Relaxed structures: HfZr

Films of HfZr with (11-20) faces were cut to different thicknesses. Each has the bulk's composition, and bare surfaces. The in-plane lattice was held at the bulk's, and all atoms relaxed.

The (11-20) surface of HfZr (P-6m2), 11.1 Å film, relaxed in PBEsol (GPAW):
14
Lattice="5.0554 0 0 0 5.4972 0 0 0 22.5144" pbc="T T F"
Zr 0 2.879 6.629
Hf 2.528 0.817 6.662
Hf 2.528 3.688 8.122
Zr 0 5.463 8.096
Hf 2.528 0.899 9.689
Zr 0 2.755 9.681
Hf 2.528 3.655 11.257
Zr 0 5.489 11.257
Hf 2.528 0.899 12.825
Zr 0 2.755 12.834
Hf 2.528 3.688 14.392
Zr 0 5.463 14.418
Hf 2.528 0.817 15.852
Zr 0 2.879 15.885
